SrAuZnGa (R3m)

This crystal was modelled from SrPdZnGa (R3m) by replacing Pd by Ag, then replacing Ag by Au.

How was it computed?
Our DFT code relaxed the cell in r2SCAN, with our DFT code's soft PAW datasets, plane waves to 500 eV, Gaussian smearing of 0.1 eV. A copy was also relaxed with the hybrid HSE06 (our DFT code), PBEsol (our DFT code) and the machine-learned potential MACE-MPA-0.

Computing times, on virtual CPUs of a shared AMD EPYC server
Method | k-points | One run
r2SCAN (our DFT code) | 9×9×9 | 61 s on 1 CPU
r2SCAN (GPAW) | 9×9×9 | not given
PBEsol (our DFT code) | 9×9×9 | 33 s on 1 CPU
revTPSS (VASP) | 9×9×9 | not given
HSE06 (our DFT code) | 7×7×7 | 80 s on 4 CPUs
MACE-MPA-0 | n/a | under 1 s on 1 CPU
One run is the wall time to compute the 4-atom cell from scratch, at fixed geometry with those k-points, plus any analysis of its bands, orbitals and charges, which differs between methods.

HSE06 tends to make a metal's bands too wide and its moments too large, so a GGA is often nearer to measurement. The density of states is a broadened average over interpolated bands, and can be 20% or more from the value at the Fermi level itself.

Where are the atoms?
{"space_group": "R3m (No. 160, hexagonal axes)", "abc_angstrom": [4.448, 4.448, 16.504], "angles": [90, 90, 120], "sites": [["Zn", "3a", 0, 0, 0.4821], ["Ga", "3a", 0, 0, 0.1997], ["Sr", "3a", 0, 0, 0.9989], ["Au", "3a", 0, 0, 0.8003]]}

What does the calculation predict?
Property | Method and value
Formation energy (eV/atom) | r2SCAN gives −0.494, HSE06 gives −0.456, PBEsol gives −0.444, MACE-MPA-0 gives −0.470
Volume per atom (Å³) | r2SCAN gives 23.56, HSE06 gives 24.17, PBEsol gives 23.02, MACE-MPA-0 gives 24.39
Bulk modulus (GPa) | HSE06 gives 51, PBEsol gives 55, MACE-MPA-0 gives 46
Density of states at E_F (states/eV per atom) | r2SCAN gives 0.57, HSE06 gives 0.42, PBEsol gives 0.61
Shear modulus (GPa) | HSE06 gives 23, PBEsol gives 23, MACE-MPA-0 gives 20
Debye temperature from elasticity (K) | HSE06 gives 207, PBEsol gives 205, MACE-MPA-0 gives 192

It has no band gap in r2SCAN. It has none in HSE06 either.

What is known of its stability?
At 0 K, r2SCAN finds no imaginary vibration at the zone centre.